Relaxed structures: ZnS

In ZnS, every S atom was replaced by O, Se or Te. Each began in the structure of ZnS, and the atoms and the lattice relaxed within its symmetry.

ZnSe (F-43m), held on the lattice of ZnS, relaxed in PBE (VASP):
{"group": "F-43m", "cell": {"a": 5.448}, "sites": [["Se", "4c", 0.25, 0.25, 0.25], ["Zn", "4a", 0, 0, 0]]}
